Relaxed structures: Mo3Ir

Biaxial strain was applied to Mo3Ir in the (110) plane. Positive strain is tensile. The atoms and the rest of the lattice relaxed, so that the only stress is the imposed one.

Mo3Ir (Pm-3n), -1.5% biaxial strain in the (110) plane, relaxed in r2SCAN (VASP):
{"group": "Cccm", "cell": {"a": 6.929, "b": 7.146, "c": 4.899}, "sites": [["Ir", "4e", 0.25, 0.25, 0], ["Mo", "4b", 0, 0.5, 0.25], ["Mo", "8l", 0.1258, 0.1235, 0.5]]}

Mo3Ir (Pm-3n), -1.5% biaxial strain in the (110) plane, relaxed in PBEsol (VASP):
{"group": "Cccm", "cell": {"a": 6.886, "b": 7.1, "c": 4.869}, "sites": [["Ir", "4e", 0.25, 0.25, 0], ["Mo", "4b", 0, 0.5, 0.25], ["Mo", "8l", 0.126, 0.1235, 0.5]]}

Mo3Ir (Pm-3n), -0.75% biaxial strain in the (110) plane, relaxed in r2SCAN (VASP):
{"group": "Cccm", "cell": {"a": 6.981, "b": 7.088, "c": 4.937}, "sites": [["Ir", "4e", 0.25, 0.25, 0], ["Mo", "4b", 0, 0.5, 0.25], ["Mo", "8l", 0.1254, 0.1243, 0.5]]}

Mo3Ir (Pm-3n), -0.75% biaxial strain in the (110) plane, relaxed in PBEsol (VASP):
{"group": "Cccm", "cell": {"a": 6.938, "b": 7.043, "c": 4.906}, "sites": [["Ir", "4e", 0.25, 0.25, 0], ["Mo", "4b", 0, 0.5, 0.25], ["Mo", "8l", 0.1255, 0.1243, 0.5]]}

Mo3Ir (Pm-3n), +0.75% biaxial strain in the (110) plane, relaxed in r2SCAN (VASP):
{"group": "Cccm", "cell": {"a": 6.983, "b": 7.087, "c": 5.011}, "sites": [["Ir", "4e", 0.25, 0.25, 0], ["Mo", "4b", 0, 0.5, 0.25], ["Mo", "8l", 0.1256, 0.1247, 0.5]]}

Mo3Ir (Pm-3n), +0.75% biaxial strain in the (110) plane, relaxed in PBEsol (VASP):
{"group": "Cccm", "cell": {"a": 6.938, "b": 7.043, "c": 4.98}, "sites": [["Ir", "4e", 0.25, 0.25, 0], ["Mo", "4b", 0, 0.5, 0.25], ["Mo", "8l", 0.1257, 0.1246, 0.5]]}

Mo3Ir (Pm-3n), +1.5% biaxial strain in the (110) plane, relaxed in r2SCAN (VASP):
{"group": "Cccm", "cell": {"a": 6.934, "b": 7.14, "c": 5.049}, "sites": [["Ir", "4e", 0.25, 0.25, 0], ["Mo", "4b", 0, 0.5, 0.25], ["Mo", "8l", 0.1262, 0.1244, 0.5]]}

Mo3Ir (Pm-3n), +1.5% biaxial strain in the (110) plane, relaxed in PBEsol (VASP):
{"group": "Cccm", "cell": {"a": 6.889, "b": 7.096, "c": 5.017}, "sites": [["Ir", "4e", 0.25, 0.25, 0], ["Mo", "4b", 0, 0.5, 0.25], ["Mo", "8l", 0.1263, 0.1242, 0.5]]}

Mo3Ir (Pm-3n), +1.5% biaxial strain in the (110) plane, other dimensions held, relaxed in r2SCAN (VASP):
{"group": "Cccm", "cell": {"a": 7.034, "b": 7.14, "c": 5.049}, "sites": [["Ir", "4e", 0.25, 0.25, 0], ["Mo", "4b", 0, 0.5, 0.25], ["Mo", "8l", 0.1256, 0.1247, 0.5]]}

Mo3Ir (Pm-3n), +1.5% biaxial strain in the (110) plane, other dimensions held, relaxed in PBEsol (VASP):
{"group": "Cccm", "cell": {"a": 6.991, "b": 7.096, "c": 5.017}, "sites": [["Ir", "4e", 0.25, 0.25, 0], ["Mo", "4b", 0, 0.5, 0.25], ["Mo", "8l", 0.1256, 0.1246, 0.5]]}
